Relaxed structures: TaPtSSe3

One point defect at a time was put into TaPtSSe3: Se-on-S antisite; Se vacancy (site 3 of 3); H interstitial. The perfect cell has 24 atoms. Its lattice was held, and the atoms relaxed.

TaPtSSe3 (P3m1), relaxed in r2SCAN+rVV10:
{"group": "P3m1", "cell": {"a": 3.57, "c": 11.828}, "sites": [["Pt", "1c", "2/3", "1/3", 0.4962], ["S", "1b", "1/3", "2/3", 0.1289], ["Se", "1a", 0, 0, 0.3789], ["Se", "1a", 0, 0, 0.873], ["Se", "1b", "1/3", "2/3", 0.6135], ["Ta", "1c", "2/3", "1/3", 0.0094]]}

A neutral Se-on-S antisite in TaPtSSe3 (P3m1), 24-atom cell, relaxed in r2SCAN+D3(BJ):
{"group": "P3m1", "cell": {"a": 7.139, "c": 11.765}, "sites": [["Pt", "1a", 0, 0, 0.5035], ["Pt", "3d", 0.5001, 0.0001, 0.5037], ["S", "3d", 0.3251, 0.1625, 0.8689], ["Se", "1b", "1/3", "2/3", 0.386], ["Se", "1b", "1/3", "2/3", 0.8689], ["Se", "1c", "2/3", "1/3", 0.1422], ["Se", "1c", "2/3", "1/3", 0.6213], ["Se", "3d", 0.1664, 0.3328, 0.6214], ["Se", "3d", 0.169, 0.338, 0.1244], ["Se", "3d", 0.3329, 0.1665, 0.3858], ["Ta", "1a", 0, 0, 0.9994], ["Ta", "3d", 0.5172, 0.0345, 0.9888]]}

A neutral Se-on-S antisite in TaPtSSe3 (P3m1), 24-atom cell, relaxed in rVV10:
{"group": "P3m1", "cell": {"a": 7.273, "c": 11.733}, "sites": [["Pt", "1c", "2/3", "1/3", 0.5037], ["Pt", "3d", 0.1667, 0.3335, 0.5034], ["S", "3d", 0.5048, 0.0096, 0.8668], ["Se", "1a", 0, 0, 0.3826], ["Se", "1a", 0, 0, 0.8692], ["Se", "1b", "1/3", "2/3", 0.1464], ["Se", "1b", "1/3", "2/3", 0.624], ["Se", "3d", 0.3281, 0.164, 0.1259], ["Se", "3d", 0.3336, 0.1668, 0.6245], ["Se", "3d", 0.5005, 0.001, 0.3826], ["Ta", "1c", "2/3", "1/3", 0.0025], ["Ta", "3d", 0.1873, 0.3745, 0.9873]]}

A neutral Se-on-S antisite in TaPtSSe3 (P3m1), 24-atom cell, relaxed in r2SCAN+rVV10:
{"group": "P3m1", "cell": {"a": 7.141, "c": 11.828}, "sites": [["Pt", "1c", "2/3", "1/3", 0.5035], ["Pt", "3d", 0.1667, 0.3335, 0.5037], ["S", "3d", 0.5041, 0.0081, 0.8694], ["Se", "1a", 0, 0, 0.3865], ["Se", "1a", 0, 0, 0.8691], ["Se", "1b", "1/3", "2/3", 0.1415], ["Se", "1b", "1/3", "2/3", 0.6209], ["Se", "3d", 0.3287, 0.1644, 0.124], ["Se", "3d", 0.3339, 0.167, 0.6209], ["Se", "3d", 0.5002, 0.0004, 0.3863], ["Ta", "1c", "2/3", "1/3", 0.9993], ["Ta", "3d", 0.1837, 0.3673, 0.9888]]}

A neutral Se vacancy (site 3 of 3) in TaPtSSe3 (P3m1), 24-atom cell, relaxed in r2SCAN+D3(BJ):
{"group": "P3m1", "cell": {"a": 7.139, "c": 11.765}, "sites": [["Pt", "1b", "1/3", "2/3", 0.502], ["Pt", "3d", 0.329, 0.1645, 0.5019], ["S", "1c", "2/3", "1/3", 0.8711], ["S", "3d", 0.1673, 0.3346, 0.8703], ["Se", "1a", 0, 0, 0.1275], ["Se", "1c", "2/3", "1/3", 0.391], ["Se", "3d", 0.0013, 0.5006, 0.621], ["Se", "3d", 0.1652, 0.3303, 0.3865], ["Se", "3d", 0.5009, 0.0018, 0.1278], ["Ta", "1b", "1/3", "2/3", 0.9926], ["Ta", "3d", 0.3312, 0.1656, 0.9897]]}

A neutral Se vacancy (site 3 of 3) in TaPtSSe3 (P3m1), 24-atom cell, relaxed in rVV10:
{"group": "P3m1", "cell": {"a": 7.273, "c": 11.733}, "sites": [["Pt", "1b", "1/3", "2/3", 0.5025], ["Pt", "3d", 0.3295, 0.1647, 0.5019], ["S", "1c", "2/3", "1/3", 0.8702], ["S", "3d", 0.1678, 0.3356, 0.8688], ["Se", "1a", 0, 0, 0.1303], ["Se", "1c", "2/3", "1/3", 0.3862], ["Se", "3d", 0.0006, 0.5003, 0.6243], ["Se", "3d", 0.1652, 0.3305, 0.3838], ["Se", "3d", 0.5015, 0.0029, 0.1301], ["Ta", "1b", "1/3", "2/3", 0.994], ["Ta", "3d", 0.329, 0.1645, 0.9887]]}

A neutral Se vacancy (site 3 of 3) in TaPtSSe3 (P3m1), 24-atom cell, relaxed in r2SCAN+rVV10:
{"group": "P3m1", "cell": {"a": 7.141, "c": 11.828}, "sites": [["Pt", "1b", "1/3", "2/3", 0.5018], ["Pt", "3d", 0.329, 0.1645, 0.5018], ["S", "1c", "2/3", "1/3", 0.8716], ["S", "3d", 0.1673, 0.3346, 0.8709], ["Se", "1a", 0, 0, 0.1271], ["Se", "1c", "2/3", "1/3", 0.3914], ["Se", "3d", 0.0014, 0.5007, 0.6204], ["Se", "3d", 0.1652, 0.3304, 0.3868], ["Se", "3d", 0.5009, 0.0018, 0.1273], ["Ta", "1b", "1/3", "2/3", 0.9926], ["Ta", "3d", 0.3313, 0.1657, 0.9898]]}

A neutral H interstitial in TaPtSSe3 (P3m1), 24-atom cell, relaxed in r2SCAN+D3(BJ):
{"group": "P3m1", "cell": {"a": 7.139, "c": 11.765}, "sites": [["H", "1c", "2/3", "1/3", 0.2214], ["Pt", "1a", 0, 0, 0.5057], ["Pt", "3d", 0.5001, 0.0001, 0.5101], ["S", "1b", "1/3", "2/3", 0.8451], ["S", "3d", 0.3344, 0.1672, 0.8825], ["Se", "1b", "1/3", "2/3", 0.392], ["Se", "1c", "2/3", "1/3", 0.0961], ["Se", "1c", "2/3", "1/3", 0.6281], ["Se", "3d", 0.1638, 0.3275, 0.1357], ["Se", "3d", 0.1643, 0.3287, 0.6259], ["Se", "3d", 0.3375, 0.1688, 0.3906], ["Ta", "1a", 0, 0, 0.9852], ["Ta", "3d", 0.0592, 0.5296, 0.9927]]}

A neutral H interstitial in TaPtSSe3 (P3m1), 24-atom cell, relaxed in rVV10:
{"group": "P3m1", "cell": {"a": 7.273, "c": 11.733}, "sites": [["H", "1c", "2/3", "1/3", 0.225], ["Pt", "1a", 0, 0, 0.5052], ["Pt", "3d", 0.5, 0.0001, 0.5097], ["S", "1b", "1/3", "2/3", 0.8431], ["S", "3d", 0.3344, 0.1672, 0.8811], ["Se", "1b", "1/3", "2/3", 0.3887], ["Se", "1c", "2/3", "1/3", 0.097], ["Se", "1c", "2/3", "1/3", 0.631], ["Se", "3d", 0.1637, 0.3275, 0.1381], ["Se", "3d", 0.1642, 0.3285, 0.6285], ["Se", "3d", 0.3375, 0.1688, 0.3872], ["Ta", "1a", 0, 0, 0.9832], ["Ta", "3d", 0.0599, 0.53, 0.9929]]}

A neutral H interstitial in TaPtSSe3 (P3m1), 24-atom cell, relaxed in r2SCAN+rVV10:
{"group": "P3m1", "cell": {"a": 7.141, "c": 11.828}, "sites": [["H", "1c", "2/3", "1/3", 0.2207], ["Pt", "1a", 0, 0, 0.5059], ["Pt", "3d", 0.5001, 0.0001, 0.5101], ["S", "1b", "1/3", "2/3", 0.8456], ["S", "3d", 0.3345, 0.1673, 0.8829], ["Se", "1b", "1/3", "2/3", 0.3926], ["Se", "1c", "2/3", "1/3", 0.0958], ["Se", "1c", "2/3", "1/3", 0.6277], ["Se", "3d", 0.1637, 0.3274, 0.1351], ["Se", "3d", 0.1644, 0.3287, 0.6256], ["Se", "3d", 0.3375, 0.1687, 0.3912], ["Ta", "1a", 0, 0, 0.9851], ["Ta", "3d", 0.0592, 0.5296, 0.9927]]}
